Relaxed structures from a DFT study of Bi on La's site in La2O3 (Ia-3)

They can include metastable forms and reference structures, such as a clean host or a free molecule. Learned potentials proposed many of the starting structures, and made any amorphous part.

A periodic cell (BiLa31O48), relaxed in DD-RSH-CAM:
80
Lattice="0 0 -11.3787 0 11.3787 0 11.3787 0 0" pbc="T T T"
La 2.852 3.179 -11.365
Bi 0.015 11.365 -11.375
O 4.134 1.468 -10.209
O 7.287 4.219 -10.22
O 1.586 7.167 -10.217
O 9.82 9.918 -10.248
O 10.265 1.561 -9.926
O 1.177 4.122 -9.91
O 6.863 7.268 -9.92
O 4.524 9.799 -9.918
O 7.178 1.155 -9.804
O 4.239 4.525 -9.792
O 9.926 6.859 -9.801
O 1.456 10.261 -9.821
La 5.711 2.844 -8.874
La 0.01 8.542 -8.892
La 3.194 0.011 -8.536
La 2.513 5.694 -8.53
La 8.209 5.688 -8.538
La 8.902 11.375 -8.547
La 0.024 2.838 -8.199
La 5.695 8.535 -8.199
O 1.481 1.163 -7.254
O 9.931 4.521 -7.272
O 4.234 6.854 -7.266
O 7.167 10.215 -7.278
O 4.536 1.583 -7.151
O 6.868 4.11 -7.152
O 1.168 7.274 -7.158
O 10.227 9.797 -7.168
O 9.816 1.458 -6.861
O 7.274 7.15 -6.859
O 4.116 9.916 -6.854
O 1.594 4.224 -6.85
La 5.698 -0.001 -5.692
La 2.857 2.502 -5.678
La 8.549 3.176 -5.693
La 0.011 5.686 -5.688
La 5.698 5.686 -5.688
La 2.847 8.195 -5.688
La 8.539 8.868 -5.698
La 0.01 11.373 -5.691
O 7.282 1.456 -4.526
O 4.121 4.221 -4.521
O 9.803 7.146 -4.529
O 1.585 9.913 -4.516
O 1.168 1.571 -4.212
O 10.229 4.098 -4.221
O 4.528 7.264 -4.226
O 6.857 9.791 -4.232
O 4.23 1.155 -4.102
O 7.165 4.516 -4.113
O 1.468 6.852 -4.105
O 9.917 10.208 -4.126
La 5.7 2.837 -3.182
La 11.372 8.534 -3.183
La 2.496 -0.001 -2.83
La 3.189 5.682 -2.841
La 8.884 5.678 -2.848
La 8.206 11.362 -2.842
La 0.007 2.828 -2.486
La 5.693 8.525 -2.508
O 9.926 1.137 -1.58
O 1.472 4.516 -1.572
O 7.159 6.845 -1.584
O 4.223 10.213 -1.577
O 6.867 1.571 -1.463
O 4.533 4.103 -1.46
O 10.221 7.252 -1.47
O 1.14 9.803 -1.455
O 9.812 4.211 -1.158
O 4.111 7.155 -1.161
O 7.263 9.905 -1.166
O 1.578 1.449 -1.124
La 5.699 -0.001 0.001
La 8.559 2.482 0
La 0.008 5.686 0.001
La 5.697 5.685 0
La 8.546 8.193 -0.015
La 2.843 8.886 -0.004

A periodic cell (BiLa31O48, charge -1, net moment 1 μB), relaxed in DD-RSH-CAM:
80
Lattice="0 0 -11.3787 0 11.3787 0 11.3787 0 0" pbc="T T T"
La 2.829 3.168 -11.363
La 8.543 8.21 -11.369
Bi 0.268 0.259 -11.122
O 4.136 1.465 -10.231
O 7.261 4.223 -10.23
O 1.582 7.137 -10.216
O 9.645 9.795 -10.011
O 10.155 1.59 -9.932
O 1.159 4.128 -9.915
O 6.84 7.256 -9.925
O 4.533 9.808 -9.911
O 7.145 1.164 -9.808
O 4.218 4.516 -9.808
O 9.909 6.808 -9.814
O 1.458 10.145 -9.791
La 5.698 2.838 -8.89
La 11.331 8.525 -8.883
La 3.177 0.017 -8.561
La 8.193 5.677 -8.553
La 2.5 5.69 -8.543
La 8.844 11.356 -8.535
La 0.027 2.819 -8.213
La 5.692 8.535 -8.206
O 1.475 1.15 -7.252
O 9.915 4.514 -7.287
O 4.23 6.849 -7.282
O 7.14 10.204 -7.261
O 4.525 1.573 -7.171
O 6.857 4.099 -7.161
O 1.16 7.252 -7.158
O 10.224 9.785 -7.109
O 9.817 1.47 -6.856
O 1.582 4.209 -6.865
O 7.27 7.14 -6.862
O 4.103 9.906 -6.866
La 2.847 2.491 -5.691
La 8.543 3.175 -5.698
La 5.69 5.681 -5.7
La 11.372 5.687 -5.705
La 2.836 8.184 -5.704
La 8.538 8.862 -5.687
La 5.684 11.364 -5.694
La 11.374 11.371 -5.688
O 1.576 9.901 -4.572
O 7.264 1.456 -4.549
O 4.108 4.22 -4.532
O 9.79 7.141 -4.539
O 1.174 1.573 -4.243
O 10.213 4.12 -4.249
O 4.528 7.261 -4.241
O 6.85 9.782 -4.239
O 4.231 1.151 -4.128
O 7.148 4.519 -4.119
O 1.465 6.831 -4.125
O 9.915 10.204 -4.1
La 5.685 2.827 -3.196
La 0.021 8.534 -3.17
La 8.87 5.693 -2.851
La 2.507 11.322 -2.855
La 8.219 0.012 -2.845
La 3.184 5.682 -2.846
La 11.365 2.846 -2.545
La 5.702 8.529 -2.519
O 9.804 1.37 -1.744
O 1.479 4.524 -1.572
O 7.15 6.841 -1.599
O 1.379 9.636 -1.586
O 4.281 10.215 -1.596
O 6.817 1.568 -1.48
O 4.523 4.094 -1.474
O 10.212 7.28 -1.474
O 1.599 1.449 -1.235
O 9.793 4.272 -1.165
O 4.128 7.131 -1.176
O 7.288 9.906 -1.177
La 8.534 2.497 -0.058
La 0.001 5.693 -0.015
La 5.695 5.675 -0.017
La 2.855 8.835 -0.025
La 5.701 11.366 -0.01

A periodic cell (BiLa31O48, charge -2), relaxed in DD-RSH-CAM:
80
Lattice="0 0 -11.3787 0 11.3787 0 11.3787 0 0" pbc="T T T"
La 8.526 8.199 -11.365
La 2.811 3.148 -11.337
Bi 0.503 0.494 -10.886
O 4.185 1.475 -10.236
O 7.262 4.208 -10.242
O 1.577 7.141 -10.221
O 10.101 1.665 -9.891
O 1.153 4.176 -9.905
O 6.82 7.231 -9.925
O 9.482 9.692 -9.895
O 4.554 9.814 -9.906
O 7.149 1.159 -9.812
O 4.222 4.514 -9.798
O 9.91 6.776 -9.816
O 1.497 10.094 -9.717
La 5.706 2.828 -8.896
La 11.308 8.532 -8.883
La 3.157 0.043 -8.577
La 2.493 5.697 -8.553
La 8.196 5.662 -8.559
La 8.823 11.367 -8.53
La 0.052 2.803 -8.231
La 5.691 8.539 -8.21
O 9.906 4.521 -7.283
O 4.232 6.848 -7.282
O 7.132 10.213 -7.252
O 1.483 1.144 -7.205
O 4.523 1.583 -7.168
O 6.857 4.099 -7.158
O 1.147 7.253 -7.172
O 10.232 9.787 -7.093
O 1.592 4.213 -6.867
O 7.272 7.139 -6.864
O 4.106 9.898 -6.86
O 9.822 1.474 -6.835
La 2.836 2.483 -5.684
La 8.548 3.17 -5.698
La 5.692 5.683 -5.697
La 11.367 5.682 -5.723
La 2.83 8.187 -5.719
La 8.54 8.864 -5.686
La 5.667 11.358 -5.698
La 11.369 11.371 -5.681
O 7.241 1.455 -4.569
O 9.777 7.127 -4.556
O 1.573 9.9 -4.606
O 4.107 4.222 -4.533
O 10.222 4.128 -4.258
O 6.833 9.767 -4.254
O 1.168 1.568 -4.239
O 4.525 7.263 -4.241
O 4.218 1.139 -4.127
O 7.149 4.517 -4.118
O 1.464 6.81 -4.149
O 9.905 10.196 -4.098
La 5.671 2.823 -3.193
La 0.024 8.517 -3.181
La 8.209 0.015 -2.863
La 3.18 5.682 -2.842
La 8.873 5.695 -2.849
La 2.506 11.298 -2.85
La 11.376 2.851 -2.566
La 5.703 8.531 -2.517
O 9.701 1.486 -1.908
O 1.494 9.473 -1.689
O 1.484 4.545 -1.567
O 7.136 6.825 -1.613
O 4.296 10.224 -1.593
O 6.784 1.564 -1.48
O 4.529 4.097 -1.483
O 10.206 7.283 -1.484
O 1.673 1.487 -1.288
O 9.796 4.287 -1.157
O 4.137 7.123 -1.167
O 7.292 9.896 -1.185
La 8.54 2.497 -0.082
La 0.001 5.699 -0.02
La 5.691 5.658 -0.023
La 2.859 8.814 -0.013
La 5.708 11.36 -0.009
